Relaxed structures: Pd4Ge

In Pd4Ge, a fraction x of the Pd atoms was replaced by Pt. Every composition used one cell of 10 atoms with 8 of these sites, and the atoms and the lattice relaxed.

Pd4Ge (P2/m), relaxed in BEEF-vdW (VASP):
{"group": "P2/m", "cell": {"a": 4.104, "b": 4.011, "c": 5.458, "beta": 112.02}, "sites": [["Ge", "1a", 0, 0, 0], ["Pd", "2m", 0.353, 0, 0.7057], ["Pd", "2n", 0.1488, 0.5, 0.298]]}

Pd4Ge (P2/m), relaxed in r2SCAN+SOC (our DFT code):
{"group": "P2/m", "cell": {"a": 4.04, "b": 3.929, "c": 5.37, "beta": 112.05}, "sites": [["Ge", "1a", 0, 0, 0], ["Pd", "2m", 0.3531, 0, 0.7059], ["Pd", "2n", 0.1495, 0.5, 0.2993]]}

Pd4Ge (P2/m), relaxed in HSE06 (our DFT code):
{"group": "P2/m", "cell": {"a": 4.046, "b": 3.924, "c": 5.364, "beta": 112.07}, "sites": [["Ge", "1a", 0, 0, 0], ["Pd", "2m", 0.354, 0, 0.7078], ["Pd", "2n", 0.1483, 0.5, 0.2968]]}

Pd3PtGe (Pm), relaxed in r2SCAN (our DFT code):
{"group": "Pm", "cell": {"a": 3.993, "b": 3.957, "c": 5.402, "beta": 111.67}, "sites": [["Ge", "1a", 0.9992, 0, 0.9985], ["Pd", "1a", 0.6482, 0, 0.2961], ["Pd", "1b", 0.1496, 0.5, 0.2986], ["Pd", "1b", 0.8512, 0.5, 0.703], ["Pt", "1a", 0.3518, 0, 0.7038]]}

Pd3PtGe (Pm), relaxed in PBEsol (our DFT code):
{"group": "Pm", "cell": {"a": 3.974, "b": 3.927, "c": 5.365, "beta": 111.73}, "sites": [["Ge", "1a", 0.9997, 0, 0.9995], ["Pd", "1a", 0.6485, 0, 0.297], ["Pd", "1b", 0.1503, 0.5, 0.3003], ["Pd", "1b", 0.8508, 0.5, 0.7017], ["Pt", "1a", 0.3507, 0, 0.7014]]}

Pd2Pt2Ge (Pm), relaxed in r2SCAN (our DFT code):
{"group": "Pm", "cell": {"a": 4.038, "b": 3.901, "c": 5.441, "beta": 111.73}, "sites": [["Ge", "1a", 0.9997, 0, 0.9997], ["Pd", "1a", 0.6471, 0, 0.2947], ["Pd", "1b", 0.8502, 0.5, 0.7001], ["Pt", "1a", 0.3524, 0, 0.7044], ["Pt", "1b", 0.1507, 0.5, 0.3011]]}

Pd2Pt2Ge (Pm), relaxed in PBEsol (our DFT code):
{"group": "Pm", "cell": {"a": 4.006, "b": 3.887, "c": 5.408, "beta": 111.7}, "sites": [["Ge", "1a", 0.9997, 0, 0.9997], ["Pd", "1a", 0.6477, 0, 0.296], ["Pd", "1b", 0.8499, 0.5, 0.6995], ["Pt", "1a", 0.3512, 0, 0.7019], ["Pt", "1b", 0.1514, 0.5, 0.3029]]}

Pd2Pt2Ge (Pm), relaxed in BEEF-vdW (VASP):
{"group": "Pm", "cell": {"a": 4.098, "b": 3.979, "c": 5.513, "beta": 111.76}, "sites": [["Ge", "1a", 0.9998, 0, 0.9998], ["Pd", "1a", 0.6478, 0, 0.2957], ["Pd", "1b", 0.8503, 0.5, 0.7008], ["Pt", "1a", 0.3523, 0, 0.7046], ["Pt", "1b", 0.1498, 0.5, 0.2992]]}

Pd2Pt2Ge (Pm), relaxed in r2SCAN+SOC (our DFT code):
{"group": "Pm", "cell": {"a": 4.032, "b": 3.901, "c": 5.444, "beta": 111.68}, "sites": [["Ge", "1a", 0.9996, 0, 0.9996], ["Pd", "1a", 0.6469, 0, 0.2945], ["Pd", "1b", 0.8504, 0.5, 0.7006], ["Pt", "1a", 0.3516, 0, 0.7027], ["Pt", "1b", 0.1514, 0.5, 0.3027]]}

Pd2Pt2Ge (Pm), relaxed in HSE06 (our DFT code):
{"group": "Pm", "cell": {"a": 4.047, "b": 3.895, "c": 5.416, "beta": 111.85}, "sites": [["Ge", "1a", 0.9996, 0, 0.9997], ["Pd", "1a", 0.6462, 0, 0.2927], ["Pd", "1b", 0.8512, 0.5, 0.7026], ["Pt", "1a", 0.3527, 0, 0.7051], ["Pt", "1b", 0.1502, 0.5, 0.2998]]}

PdPt7Ge2 (Cm), relaxed in PBEsol (our DFT code):
{"group": "Cm", "cell": {"a": 7.897, "b": 7.766, "c": 5.526, "beta": 111.03}, "sites": [["Ge", "4b", 0.25, 0.2483, 0.0004], ["Pd", "2a", 0.3239, 0.5, 0.2952], ["Pt", "2a", 0.1731, 0, 0.6967], ["Pt", "2a", 0.1764, 0.5, 0.7018], ["Pt", "2a", 0.3265, 0, 0.305], ["Pt", "4b", 0.0753, 0.2506, 0.3003], ["Pt", "4b", 0.4247, 0.2501, 0.6999]]}

Pt4Ge (Cmmm), relaxed in r2SCAN (our DFT code):
{"group": "Cmmm", "cell": {"a": 3.976, "b": 10.484, "c": 3.865}, "sites": [["Ge", "2a", 0, 0, 0], ["Pt", "4i", 0, 0.351, 0], ["Pt", "4j", 0, 0.1503, 0.5]]}

Pt4Ge (started in Cmmm), relaxed in PBEsol (our DFT code):
{"group": "P2/m", "cell": {"a": 3.956, "b": 3.856, "c": 5.567, "beta": 110.76}, "sites": [["Ge", "1a", 0, 0, 0], ["Pt", "2m", 0.3503, 0, 0.7001], ["Pt", "2n", 0.1509, 0.5, 0.3021]]}

Pt4Ge (started in Cmmm), relaxed in BEEF-vdW (VASP):
{"group": "P2/m", "cell": {"a": 4.04, "b": 3.946, "c": 5.643, "beta": 110.91}, "sites": [["Ge", "1a", 0, 0, 0], ["Pt", "2m", 0.3516, 0, 0.7022], ["Pt", "2n", 0.1492, 0.5, 0.299]]}

Pt4Ge (started in Cmmm), relaxed in r2SCAN+SOC (our DFT code):
{"group": "P2/m", "cell": {"a": 3.966, "b": 3.87, "c": 5.604, "beta": 110.66}, "sites": [["Ge", "1a", 0, 0, 0], ["Pt", "2m", 0.3505, 0, 0.7004], ["Pt", "2n", 0.1507, 0.5, 0.3018]]}

Pt4Ge (started in Cmmm), relaxed in HSE06 (our DFT code):
{"group": "P2/m", "cell": {"a": 3.965, "b": 3.866, "c": 5.577, "beta": 110.82}, "sites": [["Ge", "1a", 0, 0, 0], ["Pt", "2m", 0.3512, 0, 0.7022], ["Pt", "2n", 0.149, 0.5, 0.2982]]}
